Relaxed structures: InAl4BN6

In InAl4BN6, every B atom was replaced by P or Ga. Each began in the structure of InAl4BN6, and the atoms and the lattice relaxed within its symmetry.

InAl4BN6 (P3m1), unstable to distortion according to a learned potential, relaxed in LDA (Quantum ESPRESSO):
{"group": "P3m1", "cell": {"a": 3.076, "c": 15.048}, "sites": [["Al", "1a", 0, 0, 0.512], ["Al", "1c", "2/3", "1/3", 0.3461], ["Al", "1c", "2/3", "1/3", 0.6778], ["Al", "1c", "2/3", "1/3", 0.9747], ["B", "1a", 0, 0, 0.8371], ["In", "1a", 0, 0, 0.1635], ["N", "1a", 0, 0, 0.3055], ["N", "1a", 0, 0, 0.6362], ["N", "1a", 0, 0, 0.9362], ["N", "1c", "2/3", "1/3", 0.0974], ["N", "1c", "2/3", "1/3", 0.4704], ["N", "1c", "2/3", "1/3", 0.8032]]}

InAl4GaN6 (P3m1), relaxed in LDA (Quantum ESPRESSO):
{"group": "P3m1", "cell": {"a": 3.16, "c": 15.452}, "sites": [["Al", "1a", 0, 0, 0.5055], ["Al", "1c", "2/3", "1/3", 0.3465], ["Al", "1c", "2/3", "1/3", 0.6644], ["Al", "1c", "2/3", "1/3", 0.99], ["Ga", "1a", 0, 0, 0.8279], ["In", "1a", 0, 0, 0.1701], ["N", "1a", 0, 0, 0.31], ["N", "1a", 0, 0, 0.6271], ["N", "1a", 0, 0, 0.9536], ["N", "1c", "2/3", "1/3", 0.1105], ["N", "1c", "2/3", "1/3", 0.4682], ["N", "1c", "2/3", "1/3", 0.7861]]}

InAl4PN6 (P3m1), held on the lattice of InAl4BN6, relaxed in LDA (Quantum ESPRESSO):
{"group": "P3m1", "cell": {"a": 3.076, "c": 15.048}, "sites": [["Al", "1a", 0, 0, 0.5092], ["Al", "1c", "2/3", "1/3", 0.3491], ["Al", "1c", "2/3", "1/3", 0.6704], ["Al", "1c", "2/3", "1/3", 0.9813], ["In", "1a", 0, 0, 0.1689], ["N", "1a", 0, 0, 0.3143], ["N", "1a", 0, 0, 0.6347], ["N", "1a", 0, 0, 0.9356], ["N", "1c", "2/3", "1/3", 0.0992], ["N", "1c", "2/3", "1/3", 0.4745], ["N", "1c", "2/3", "1/3", 0.7994], ["P", "1a", 0, 0, 0.8234]]}
